Relaxed structures: MgZn2S3

One point defect at a time was put into MgZn2S3: Zn vacancy (site 2 of 2); Mg interstitial. The perfect cell has 36 atoms. Its lattice was held, and the atoms relaxed.

A neutral Zn vacancy (site 2 of 2) in MgZn2S3 (P63mc), 36-atom cell, spin-polarized, relaxed in r2SCAN:
{"group": "P31m", "cell": {"a": 6.702, "c": 19.048}, "sites": [["Mg", "3c", 0, 0.3337, 0.8326], ["Mg", "3c", 0, 0.6673, 0.3348], ["S", "1a", 0, 0, 0.1249], ["S", "1a", 0, 0, 0.6254], ["S", "2b", "1/3", "2/3", 0.125], ["S", "2b", "1/3", "2/3", 0.626], ["S", "3c", 0, 0.3334, 0.2873], ["S", "3c", 0, 0.3335, 0.9615], ["S", "3c", 0, 0.6542, 0.4633], ["S", "3c", 0, 0.6676, 0.7862], ["Zn", "1a", 0, 0, 0.0024], ["Zn", "2b", "1/3", "2/3", 0.0026], ["Zn", "2b", "1/3", "2/3", 0.5032], ["Zn", "3c", 0, 0.3333, 0.1651], ["Zn", "3c", 0, 0.668, 0.6628]]}

A neutral Zn vacancy (site 2 of 2) in MgZn2S3 (P63mc), 36-atom cell, spin-polarized, relaxed in PBEsol (doubtful):
{"group": "P31m", "cell": {"a": 6.665, "c": 18.981}, "sites": [["Mg", "3c", 0, 0.3336, 0.8324], ["Mg", "3c", 0, 0.6673, 0.3368], ["S", "1a", 0, 0, 0.1252], ["S", "1a", 0, 0, 0.6225], ["S", "2b", "1/3", "2/3", 0.1253], ["S", "2b", "1/3", "2/3", 0.6249], ["S", "3c", 0, 0.3335, 0.9621], ["S", "3c", 0, 0.3335, 0.2873], ["S", "3c", 0, 0.6635, 0.4655], ["S", "3c", 0, 0.6674, 0.7847], ["Zn", "1a", 0, 0, 0.0028], ["Zn", "2b", "1/3", "2/3", 0.0029], ["Zn", "2b", "1/3", "2/3", 0.5014], ["Zn", "3c", 0, 0.3334, 0.1656], ["Zn", "3c", 0, 0.6706, 0.6615]]}

A neutral Mg interstitial in MgZn2S3 (P63mc), 36-atom cell, relaxed in r2SCAN:
37
Lattice="0 6.7018 0 -5.8039 -3.3509 0 0 0 19.0483" pbc="T T T"
Zn -3.867 -0.09 0.11
Zn -1.937 3.261 0.11
Zn 0 6.613 0.159
S -3.863 -0.128 2.403
S -1.941 3.223 2.403
S 0 6.568 2.465
Zn 0 2.129 3.136
Zn -3.848 2.089 3.181
Zn -1.955 5.44 3.181
S 0 2.163 5.427
S -3.769 1.984 5.476
S -2.035 5.335 5.476
Mg -1.794 0.872 6.338
Mg -4.01 4.223 6.338
Mg 0 4.367 6.355
Zn 0 6.393 8.087
S -3.773 -1.961 8.864
S -2.031 1.389 8.864
S 0 4.143 9.024
Zn -3.675 0.205 9.758
Zn -2.129 3.556 9.758
Mg 0 1.719 10.183
S 0 0.111 12.036
S -3.864 0.027 12.08
S -1.94 3.378 12.08
Zn 0 4.549 12.75
Zn -3.878 -2.215 12.891
Zn -1.926 1.136 12.891
S 0 4.498 15.067
S -3.861 -2.209 15.17
S -1.943 1.142 15.17
Mg -3.895 2.247 16.012
Mg 0 2.276 16
Mg -1.909 5.598 16.012
S 0 2.145 18.408
S -3.881 2.151 18.414
S -1.923 5.502 18.414

A neutral Mg interstitial in MgZn2S3 (P63mc), 36-atom cell, relaxed in PBEsol:
37
Lattice="0 6.6648 0 -5.7719 -3.3324 0 0 0 18.9812" pbc="T T T"
Zn -3.845 -0.097 0.114
Zn -1.927 3.235 0.114
Zn 0 6.571 0.162
S -3.84 -0.126 2.398
S -1.932 3.206 2.398
S 0 6.536 2.458
Zn 0 2.12 3.122
Zn -3.832 2.079 3.165
Zn -1.94 5.411 3.165
S -3.76 1.979 5.449
S 0 2.166 5.401
S -2.011 5.312 5.449
Mg -1.792 0.879 6.306
Mg -3.979 4.211 6.306
Mg 0 4.35 6.374
Zn 0 6.414 8.077
S -3.772 -1.936 8.823
S -2 1.396 8.823
S 0 4.164 9.007
Zn -3.647 0.218 9.711
Zn -2.125 3.551 9.711
Mg 0 1.762 10.208
S -3.843 0 12.024
S 0 0.076 11.988
S -1.929 3.333 12.024
Zn 0 4.494 12.694
Zn -1.912 1.101 12.835
Zn -3.86 4.433 12.835
S 0 4.46 14.996
S -3.837 -2.206 15.102
S -1.935 1.126 15.102
Mg 0 2.253 15.948
Mg -3.877 2.225 15.961
Mg -1.895 5.557 15.961
S -3.86 2.131 18.362
S 0 2.125 18.355
S -1.912 5.463 18.362
